Crystal record: LiLaS2 (I41/amd)

LiLaS2 was modelled from LiYS2 (I41/amd) by replacing Y by La.

Method
The geometry is from HSE06 (VASP, 520 eV cutoff) under symmetry constraints. Single-point runs followed with TPSS (VASP). Values from r2SCAN (VASP) and the machine-learned potential PET-OMat-S follow a separate relaxation.

Computing times, on virtual CPUs of a shared Intel Xeon server
Method | k-points | One run
HSE06 (VASP) | 3×3×3 | 4.9 min on 4 CPUs
r2SCAN (VASP) | 6×6×6 | 4.8 min on 2 CPUs
TPSS (VASP) | 6×6×6 | 14 min on 1 CPU
mTASK (VASP) | 6×6×6 | 40 min on 1 CPU
B1WC (VASP) | 4×4×4 | 5 min on 16 CPUs
PET-OMat-S | n/a | under 1 s on 1 CPU
One run is the wall time to compute the 8-atom cell from scratch, at fixed geometry with those k-points, plus any analysis of its bands, orbitals and charges, which differs between methods. Semilocal runs correct the energies, forces and stresses of HSE06 (VASP) for a coarse k-mesh, and a single run's time leaves them out.

A machine-learned potential finds that this structure, once disturbed, distorts and gains at least 30 meV per atom. The formation energy's elemental references include the S8 molecule. The HSE06 k-mesh is coarse, which can put its gap about 0.05 eV off.

Properties
Band gap (eV): HSE06 gives 3.05, r2SCAN gives 2.51, TPSS gives 2.26
Formation energy (eV/atom): HSE06 gives −1.999, r2SCAN gives −2.102, PET-OMat-S gives −1.838
Volume per atom (Å³): HSE06 gives 23.78, r2SCAN gives 23.82, PET-OMat-S gives 23.89
Harmonic-mean electron mass (m_e): r2SCAN gives 0.698, TPSS gives 0.762
Harmonic-mean hole mass (m_e): r2SCAN gives 1.00, TPSS gives 0.92
Highest TO phonon at Γ (cm⁻¹): PET-OMat-S gives 237

In HSE06 the gap is indirect.

Stability
At 0 K, PBEsol in the program VASP finds no imaginary vibration at the zone centre, though PET-OMat-S finds it unstable, with imaginary vibration at the zone centre (down to 44i cm⁻¹).

Structure
The crystal is tetragonal (I41/amd). Its primitive cell in POSCAR format:
LiLaS2
1.0
-2.8482 2.8482 5.8625
2.8482 -2.8482 5.8625
2.8482 2.8482 -5.8625
Li S La
2 4 2
Direct
0.25 0.75 0.5
0.5 0.5 0
0.7548 0.7548 0
0.9952 0.4952 0.5
0.5048 0.0048 0.5
0.2452 0.2452 0
0 0 0
0.75 0.25 0.5

Li has 6 S at 2.85 to 2.99 Å; La has 6 S at 2.85 to 2.88 Å.